Relaxed structures: NaFeAlH6

Biaxial strain was applied to NaFeAlH6 in the (0001) plane. Positive strain is tensile. The atoms and the rest of the lattice relaxed, so that the only stress is the imposed one.

NaFeAlH6 (P312), relaxed in HSE06 (VASP):
{"group": "P312", "cell": {"a": 4.284, "c": 5.076}, "sites": [["Al", "1f", "2/3", "1/3", 0.5], ["Fe", "1d", "1/3", "2/3", 0.5], ["H", "6l", 0.0343, 0.3828, 0.3052], ["Na", "1a", 0, 0, 0]]}

NaFeAlH6 (P312), relaxed in PBEsol (GPAW):
{"group": "P312", "cell": {"a": 4.244, "c": 5.151}, "sites": [["Al", "1f", "2/3", "1/3", 0.5], ["Fe", "1d", "1/3", "2/3", 0.5], ["H", "6l", 0.0488, 0.3774, 0.3076], ["Na", "1a", 0, 0, 0]]}

NaFeAlH6 (P312), relaxed in r2SCAN (VASP):
{"group": "P312", "cell": {"a": 4.267, "c": 5.038}, "sites": [["Al", "1f", "2/3", "1/3", 0.5], ["Fe", "1d", "1/3", "2/3", 0.5], ["H", "6l", 0.0387, 0.3834, 0.3043], ["Na", "1a", 0, 0, 0]]}

NaFeAlH6 (P312), -1.5% biaxial strain in the (0001) plane, relaxed in HSE06 (VASP):
{"group": "P312", "cell": {"a": 4.221, "c": 5.123}, "sites": [["Al", "1f", "2/3", "1/3", 0.5], ["Fe", "1d", "1/3", "2/3", 0.5], ["H", "6l", 0.0357, 0.3798, 0.306], ["Na", "1a", 0, 0, 0]]}

NaFeAlH6 (P312), -1.5% biaxial strain in the (0001) plane, relaxed in PBEsol (GPAW):
{"group": "P312", "cell": {"a": 4.18, "c": 5.208}, "sites": [["Al", "1f", "2/3", "1/3", 0.5], ["Fe", "1d", "1/3", "2/3", 0.5], ["H", "6l", 0.0497, 0.3733, 0.3088], ["Na", "1a", 0, 0, 0]]}

NaFeAlH6 (P312), -1.5% biaxial strain in the (0001) plane, relaxed in r2SCAN (VASP):
{"group": "P312", "cell": {"a": 4.203, "c": 5.092}, "sites": [["Al", "1f", "2/3", "1/3", 0.5], ["Fe", "1d", "1/3", "2/3", 0.5], ["H", "6l", 0.0398, 0.3801, 0.3054], ["Na", "1a", 0, 0, 0]]}

NaFeAlH6 (P312), -0.75% biaxial strain in the (0001) plane, relaxed in HSE06 (VASP):
{"group": "P312", "cell": {"a": 4.253, "c": 5.096}, "sites": [["Al", "1f", "2/3", "1/3", 0.5], ["Fe", "1d", "1/3", "2/3", 0.5], ["H", "6l", 0.035, 0.3813, 0.3055], ["Na", "1a", 0, 0, 0]]}

NaFeAlH6 (P312), -0.75% biaxial strain in the (0001) plane, relaxed in PBEsol (GPAW):
{"group": "P312", "cell": {"a": 4.212, "c": 5.18}, "sites": [["Al", "1f", "2/3", "1/3", 0.5], ["Fe", "1d", "1/3", "2/3", 0.5], ["H", "6l", 0.0493, 0.3753, 0.3082], ["Na", "1a", 0, 0, 0]]}

NaFeAlH6 (P312), -0.75% biaxial strain in the (0001) plane, relaxed in r2SCAN (VASP):
{"group": "P312", "cell": {"a": 4.235, "c": 5.062}, "sites": [["Al", "1f", "2/3", "1/3", 0.5], ["Fe", "1d", "1/3", "2/3", 0.5], ["H", "6l", 0.0393, 0.3818, 0.3048], ["Na", "1a", 0, 0, 0]]}

NaFeAlH6 (P312), +0.75% biaxial strain in the (0001) plane, relaxed in HSE06 (VASP):
{"group": "P312", "cell": {"a": 4.317, "c": 5.053}, "sites": [["Al", "1f", "2/3", "1/3", 0.5], ["Fe", "1d", "1/3", "2/3", 0.5], ["H", "6l", 0.0336, 0.3842, 0.3049], ["Na", "1a", 0, 0, 0]]}

NaFeAlH6 (P312), +0.75% biaxial strain in the (0001) plane, relaxed in PBEsol (GPAW):
{"group": "P312", "cell": {"a": 4.275, "c": 5.122}, "sites": [["Al", "1f", "2/3", "1/3", 0.5], ["Fe", "1d", "1/3", "2/3", 0.5], ["H", "6l", 0.0483, 0.3795, 0.3069], ["Na", "1a", 0, 0, 0]]}

NaFeAlH6 (P312), +0.75% biaxial strain in the (0001) plane, relaxed in r2SCAN (VASP):
{"group": "P312", "cell": {"a": 4.299, "c": 5.012}, "sites": [["Al", "1f", "2/3", "1/3", 0.5], ["Fe", "1d", "1/3", "2/3", 0.5], ["H", "6l", 0.0382, 0.3851, 0.3039], ["Na", "1a", 0, 0, 0]]}

NaFeAlH6 (P312), +1.5% biaxial strain in the (0001) plane, relaxed in HSE06 (VASP):
{"group": "P312", "cell": {"a": 4.349, "c": 5.031}, "sites": [["Al", "1f", "2/3", "1/3", 0.5], ["Fe", "1d", "1/3", "2/3", 0.5], ["H", "6l", 0.0329, 0.3856, 0.3045], ["Na", "1a", 0, 0, 0]]}

NaFeAlH6 (P312), +1.5% biaxial strain in the (0001) plane, relaxed in PBEsol (GPAW):
{"group": "P312", "cell": {"a": 4.307, "c": 5.093}, "sites": [["Al", "1f", "2/3", "1/3", 0.5], ["Fe", "1d", "1/3", "2/3", 0.5], ["H", "6l", 0.0477, 0.3817, 0.3061], ["Na", "1a", 0, 0, 0]]}

NaFeAlH6 (P312), +1.5% biaxial strain in the (0001) plane, relaxed in r2SCAN (VASP):
{"group": "P312", "cell": {"a": 4.331, "c": 4.987}, "sites": [["Al", "1f", "2/3", "1/3", 0.5], ["Fe", "1d", "1/3", "2/3", 0.5], ["H", "6l", 0.0376, 0.3867, 0.3033], ["Na", "1a", 0, 0, 0]]}

NaFeAlH6 (P312), +1.5% biaxial strain in the (0001) plane, other dimensions held, relaxed in HSE06 (VASP):
{"group": "P312", "cell": {"a": 4.349, "c": 5.074}, "sites": [["Al", "1f", "2/3", "1/3", 0.5], ["Fe", "1d", "1/3", "2/3", 0.5], ["H", "6l", 0.033, 0.3848, 0.3063], ["Na", "1a", 0, 0, 0]]}

NaFeAlH6 (P312), +1.5% biaxial strain in the (0001) plane, other dimensions held, relaxed in PBEsol (GPAW):
{"group": "P312", "cell": {"a": 4.307, "c": 5.156}, "sites": [["Al", "1f", "2/3", "1/3", 0.5], ["Fe", "1d", "1/3", "2/3", 0.5], ["H", "6l", 0.0481, 0.3802, 0.3087], ["Na", "1a", 0, 0, 0]]}

NaFeAlH6 (P312), +1.5% biaxial strain in the (0001) plane, other dimensions held, relaxed in r2SCAN (VASP):
{"group": "P312", "cell": {"a": 4.331, "c": 5.038}, "sites": [["Al", "1f", "2/3", "1/3", 0.5], ["Fe", "1d", "1/3", "2/3", 0.5], ["H", "6l", 0.0378, 0.3858, 0.3054], ["Na", "1a", 0, 0, 0]]}
